Relaxed structures: Ge3Si3N8

Shear strain was applied to Ge3Si3N8 between [0001] and [11-20]. The strain is the decrease of the right angle between them, in hundredths of a radian. Indices refer to the conventional cell of the ordered crystal (R3). On the cubic axes of the simpler crystal in which Si and Ge aren't told apart, [0001] is of the type <111> and [11-20] is of the type <110>. Only the atoms relaxed in the strained cells.

Ge3Si3N8 (R3), +1.5% shear strain between [0001] and [11-20], relaxed in PBEsol (VASP):
14
Lattice="1.9536 4.7011 -2.7059 1.9184 0.0144 5.4117 1.8833 -4.6723 -2.7059" pbc="T T T"
N 2.837 2.089 -3.848
Si 2.418 2.953 -2.378
N 3.643 -2.354 -1.658
Ge 3.356 -0.542 -1.718
Si 2.382 -3.509 -1.353
N 3.682 2.656 -1.227
N 0.336 0.005 0.003
N 3.217 0.024 -0.004
N 2.794 -4.343 0.139
Ge 3.374 1.789 0.364
Ge 3.338 -1.174 1.35
N 3.662 -0.22 2.882
Si 2.406 0.613 3.735
N 2.843 2.317 3.713

Ge3Si3N8 (R3), +3% shear strain between [0001] and [11-20], relaxed in PBEsol (VASP):
14
Lattice="1.9887 4.7155 -2.7059 1.9184 0.0288 5.4117 1.8481 -4.6579 -2.7059" pbc="T T T"
N 2.849 2.113 -3.849
Si 2.433 2.971 -2.376
N 3.625 -2.332 -1.657
Ge 3.357 -0.517 -1.723
Si 2.362 -3.489 -1.354
N 3.701 2.685 -1.224
N 0.336 0.011 0.005
N 3.218 0.047 -0.008
N 2.764 -4.322 0.143
Ge 3.393 1.809 0.363
Ge 3.319 -1.148 1.352
N 3.661 -0.192 2.876
Si 2.409 0.633 3.738
N 2.861 2.335 3.713

Ge3Si3N8 (R3), +4.5% shear strain between [0001] and [11-20], relaxed in PBEsol (VASP):
14
Lattice="2.0239 4.7299 -2.7059 1.9184 0.0432 5.4117 1.813 -4.6435 -2.7059" pbc="T T T"
N 2.861 2.138 -3.85
Si 2.449 2.988 -2.374
N 3.606 -2.309 -1.655
Ge 3.357 -0.491 -1.728
Si 2.342 -3.468 -1.354
N 3.72 2.715 -1.222
N 0.337 0.017 0.008
N 3.218 0.07 -0.012
N 2.733 -4.3 0.147
Ge 3.411 1.829 0.363
Ge 3.3 -1.123 1.353
N 3.66 -0.164 2.87
Si 2.413 0.653 3.74
N 2.879 2.352 3.714
